Relaxed structures: SnHfO4

Films of SnHfO4 with (110) faces were cut to different thicknesses. Each has the bulk's composition, and bare surfaces. Indices refer to the conventional cell of the ordered crystal (I41md). On the tetragonal axes of the simpler crystal in which Hf and Sn aren't told apart, (110) is of the type {100}. The in-plane lattice was held at the bulk's, and all atoms relaxed.

SnHfO4 (I41md), relaxed in r2SCAN (VASP):
{"group": "I4_1md", "cell": {"a": 6.779, "c": 6.429}, "sites": [["Hf", "4a", 0, 0, 0.2481], ["O", "8b", 0, 0.3047, 0.2494], ["O", "8b", 0, 0.305, 0.7507], ["Sn", "4a", 0, 0, 0.7516]]}

The (110) surface of SnHfO4 (I41md), 4.8 Å film, relaxed in r2SCAN (VASP):
12
Lattice="5.7712 0.0055 0 -2.1957 5.3372 0 0 0 17.3174" pbc="T T F"
O 1.18 3.098 6.447
O 5.037 0.482 6.515
Hf 0.696 1.464 7.432
Sn 2.528 4.11 7.492
O -1.341 4.744 8.189
O 2.626 2.131 8.324
O -0.259 2.128 8.993
O 1.545 4.746 9.128
Sn -0.357 4.108 9.825
Hf 3.581 1.466 9.885
O 2.152 0.479 10.802
O 4.065 3.101 10.871

The (110) surface of SnHfO4 (I41md), 4.8 Å film, relaxed in PBE (GPAW):
12
Lattice="5.8366 0.0002 0 -2.2255 5.3957 0 0 0 17.3174" pbc="T T F"
O 1.208 3.128 6.409
O 5.111 0.461 6.471
Hf 0.702 1.481 7.42
Sn 2.543 4.158 7.478
O -1.369 4.803 8.195
O 2.637 2.157 8.327
O -0.281 2.156 8.99
O 1.55 4.803 9.122
Sn -0.375 4.158 9.84
Hf 3.62 1.481 9.897
O 2.193 0.461 10.847
O 4.127 3.128 10.908

The (110) surface of SnHfO4 (I41md), 7.3 Å film, relaxed in r2SCAN (VASP):
18
Lattice="5.7712 0.0055 0 -2.1957 5.3372 0 0 0 19.7404" pbc="T T F"
O 5.24 0.353 6.478
O 1.211 3.062 6.473
Hf 0.803 1.415 7.452
Sn 2.643 4.022 7.486
O 2.716 2.087 8.291
O -1.295 4.71 8.326
O -0.27 2.101 8.963
O 1.533 4.784 9.011
Hf 3.772 1.327 9.87
Sn -0.207 3.999 9.87
O 2.05 0.57 10.729
O 3.832 3.223 10.777
O 4.877 0.641 11.45
O 0.864 3.265 11.415
Sn 0.923 1.306 12.254
Hf 2.789 3.953 12.288
O 2.312 2.313 13.263
O -1.614 4.953 13.268

The (110) surface of SnHfO4 (I41md), 7.3 Å film, relaxed in PBE (GPAW):
18
Lattice="5.8366 0.0002 0 -2.2255 5.3957 0 0 0 19.7404" pbc="T T F"
O 5.323 0.324 6.429
O 1.239 3.09 6.423
Hf 0.816 1.428 7.43
Sn 2.667 4.06 7.458
O 2.742 2.108 8.271
O -1.315 4.764 8.32
O -0.283 2.13 8.946
O 1.54 4.836 8.99
Hf 3.814 1.339 9.87
Sn -0.212 4.044 9.87
O 2.078 0.57 10.75
O 3.883 3.249 10.794
O 0.874 3.299 11.42
O 4.934 0.641 11.469
Sn 0.93 1.316 12.282
Hf 2.814 3.997 12.311
O 2.301 2.347 13.312
O -1.647 5.021 13.317

The (110) surface of SnHfO4 (I41md), 9.7 Å film, relaxed in r2SCAN (VASP):
24
Lattice="5.7712 0.0055 0 -2.1957 5.3372 0 0 0 22.1633" pbc="T T F"
O 5.171 0.393 6.488
O 1.18 3.087 6.476
Hf 0.745 1.444 7.454
Sn 2.582 4.065 7.506
O 2.651 2.121 8.328
O -1.352 4.751 8.329
O -0.321 2.139 8.959
O 1.461 4.827 9.018
Hf 3.707 1.394 9.894
Sn -0.261 4.034 9.874
O 2.04 0.566 10.81
O 3.851 3.236 10.799
O 4.949 0.567 11.364
O 0.942 3.234 11.353
Sn 0.836 1.365 12.289
Hf 2.609 4.062 12.27
O 2.559 2.159 13.145
O -1.419 4.807 13.204
O -0.254 2.083 13.834
O 1.553 4.79 13.835
Sn 3.68 1.396 14.657
Hf -0.353 4.112 14.709
O 2.277 0.419 15.687
O 4.073 3.062 15.675

The (110) surface of SnHfO4 (I41md), 9.7 Å film, relaxed in PBE (GPAW):
24
Lattice="5.8366 0.0002 0 -2.2255 5.3957 0 0 0 22.1633" pbc="T T F"
O 5.243 0.37 6.427
O 1.209 3.114 6.409
Hf 0.753 1.46 7.417
Sn 2.601 4.105 7.464
O 2.671 2.144 8.298
O -1.375 4.808 8.304
O -0.338 2.173 8.927
O 1.465 4.88 8.987
Hf 3.745 1.408 9.882
Sn -0.273 4.081 9.858
O 2.066 0.565 10.818
O 3.901 3.268 10.8
O 0.953 3.263 11.346
O 5.013 0.57 11.364
Sn 0.84 1.383 12.305
Hf 2.633 4.106 12.281
O 2.578 2.182 13.176
O -1.451 4.871 13.237
O -0.262 2.11 13.859
O 1.558 4.842 13.865
Sn 3.714 1.407 14.699
Hf -0.36 4.157 14.746
O 4.13 3.068 15.736
O 2.321 0.416 15.755
